Relaxed structures: Ba2CaMg3

One point defect at a time was put into Ba2CaMg3: Ba vacancy; B interstitial. The perfect cell has 24 atoms. Its lattice was held, and the atoms relaxed.

Ba2CaMg3 (P4/mmm), relaxed in PBEsol (our DFT code):
{"group": "P4/mmm", "cell": {"a": 4.138, "c": 12.628}, "sites": [["Ba", "2g", 0, 0, 0.3205], ["Ca", "1a", 0, 0, 0], ["Mg", "1d", 0.5, 0.5, 0.5], ["Mg", "2h", 0.5, 0.5, 0.1397]]}

Ba2CaMg3 (P4/mmm), relaxed in r2SCAN (our DFT code):
{"group": "P4/mmm", "cell": {"a": 4.221, "c": 12.859}, "sites": [["Ba", "2g", 0, 0, 0.3194], ["Ca", "1a", 0, 0, 0], ["Mg", "1d", 0.5, 0.5, 0.5], ["Mg", "2h", 0.5, 0.5, 0.1353]]}

Ba2CaMg3 (P4/mmm), relaxed in LDA (SIESTA):
{"group": "P4/mmm", "cell": {"a": 4.087, "c": 12.176}, "sites": [["Ba", "2g", 0, 0, 0.3215], ["Ca", "1a", 0, 0, 0], ["Mg", "1d", 0.5, 0.5, 0.5], ["Mg", "2h", 0.5, 0.5, 0.1411]]}

A neutral Ba vacancy in Ba2CaMg3 (P4/mmm), 24-atom cell, relaxed in PBEsol (our DFT code):
{"group": "I4mm", "cell": {"a": 8.275, "c": 25.256}, "sites": [["Ba", "2a", 0, 0, 0.3493], ["Ba", "2a", 0, 0, 0.6656], ["Ba", "2a", 0, 0, 0.8292], ["Ba", "4b", 0, 0.5, 0.1604], ["Ba", "4b", 0, 0.5, 0.3353], ["Ca", "2a", 0, 0, 0.5103], ["Ca", "2a", 0, 0, 0.9935], ["Ca", "4b", 0, 0.5, 0.0025], ["Mg", "8c", 0.2051, 0.2051, 0.2414], ["Mg", "8c", 0.2225, 0.2225, 0.0765], ["Mg", "8c", 0.2492, 0.2492, 0.931]]}

A neutral Ba vacancy in Ba2CaMg3 (P4/mmm), 24-atom cell, relaxed in LDA (SIESTA):
{"group": "I4mm", "cell": {"a": 8.173, "c": 24.353}, "sites": [["Ba", "2a", 0, 0, 0.3471], ["Ba", "2a", 0, 0, 0.6649], ["Ba", "2a", 0, 0, 0.8289], ["Ba", "4b", 0, 0.5, 0.1612], ["Ba", "4b", 0, 0.5, 0.3356], ["Ca", "2a", 0, 0, 0.5092], ["Ca", "2a", 0, 0, 0.9938], ["Ca", "4b", 0, 0.5, 0.0024], ["Mg", "8c", 0.2132, 0.2132, 0.2419], ["Mg", "8c", 0.223, 0.223, 0.0784], ["Mg", "8c", 0.2484, 0.2484, 0.929]]}

A neutral B interstitial in Ba2CaMg3 (P4/mmm), 24-atom cell, relaxed in PBEsol (our DFT code):
{"group": "Imm2", "cell": {"a": 8.275, "b": 8.275, "c": 25.256}, "sites": [["B", "2a", 0, 0, 0.9877], ["Ba", "4d", 0, 0.2588, 0.8455], ["Ba", "4d", 0, 0.259, 0.1659], ["Ba", "4d", 0, 0.2671, 0.3366], ["Ba", "4d", 0, 0.2742, 0.6564], ["Ca", "4d", 0, 0.2602, 0.5013], ["Ca", "4d", 0, 0.2974, 0.0011], ["Mg", "4c", 0.2006, 0, 0.061], ["Mg", "4c", 0.2146, 0, 0.748], ["Mg", "4c", 0.2159, 0, 0.4263], ["Mg", "4c", 0.2262, 0, 0.5763], ["Mg", "4c", 0.2276, 0, 0.9335], ["Mg", "4c", 0.2454, 0.5, 0.7543]]}

A neutral B interstitial in Ba2CaMg3 (P4/mmm), 24-atom cell, relaxed in r2SCAN (our DFT code):
{"group": "Imm2", "cell": {"a": 8.441, "b": 8.441, "c": 25.718}, "sites": [["B", "2b", 0, 0.5, 0.9882], ["Ba", "4d", 0, 0.2278, 0.6565], ["Ba", "4d", 0, 0.2347, 0.337], ["Ba", "4d", 0, 0.2398, 0.8455], ["Ba", "4d", 0, 0.2403, 0.1652], ["Ca", "4d", 0, 0.2032, 0.001], ["Ca", "4d", 0, 0.2357, 0.5013], ["Mg", "4c", 0.1974, 0.5, 0.0593], ["Mg", "4c", 0.2118, 0.5, 0.4295], ["Mg", "4c", 0.213, 0.5, 0.7487], ["Mg", "4c", 0.2217, 0.5, 0.5729], ["Mg", "4c", 0.2226, 0.5, 0.9353], ["Mg", "4c", 0.2459, 0, 0.7538]]}

A neutral B interstitial in Ba2CaMg3 (P4/mmm), 24-atom cell, relaxed in LDA (SIESTA):
{"group": "Imm2", "cell": {"a": 8.173, "b": 8.173, "c": 24.353}, "sites": [["B", "2b", 0, 0.5, 0.9823], ["Ba", "4d", 0, 0.2279, 0.6577], ["Ba", "4d", 0, 0.2369, 0.3366], ["Ba", "4d", 0, 0.2417, 0.1655], ["Ba", "4d", 0, 0.2454, 0.8461], ["Ca", "4d", 0, 0.2043, 0.0016], ["Ca", "4d", 0, 0.2408, 0.5017], ["Mg", "4c", 0.2037, 0.5, 0.0616], ["Mg", "4c", 0.219, 0.5, 0.4271], ["Mg", "4c", 0.2249, 0.5, 0.7491], ["Mg", "4c", 0.2276, 0.5, 0.5765], ["Mg", "4c", 0.24, 0.5, 0.9313], ["Mg", "4c", 0.2462, 0, 0.754]]}
